Relaxed structures: BaSnO3

The amount of Fe in BaSnO3 was varied, by putting it in place of one Sn atom in cells of 35 and 20 atoms. In each cell the atoms and the lattice relaxed.

Fe substituting for Sn in BaSnO3 (Pm-3m), 14.3% Fe, spin-polarized, relaxed in PBEsol (VASP):
{"group": "R-3", "cell": {"a": 15.37, "c": 7.119}, "sites": [["Ba", "3b", 0, 0, 0.5], ["Ba", "18f", 0.0468, 0.2345, 0.1647], ["Fe", "3a", 0, 0, 0], ["O", "9d", 0, 0.5, 0.5], ["O", "18f", 0.0235, 0.1151, 0.8398], ["O", "18f", 0.0243, 0.6183, 0.8317], ["O", "18f", 0.0708, 0.858, 0.5009], ["Sn", "18f", 0.0469, 0.237, 0.6684]]}

Fe substituting for Sn in BaSnO3 (Pm-3m), 25% Fe, spin-polarized, relaxed in PBEsol (VASP):
{"group": "Im-3m", "cell": {"a": 8.177}, "sites": [["Ba", "8c", 0.25, 0.25, 0.25], ["Fe", "2a", 0, 0, 0], ["O", "12d", 0, 0.25, 0.5], ["O", "12e", 0, 0, 0.2424], ["Sn", "6b", 0, 0, 0.5]]}
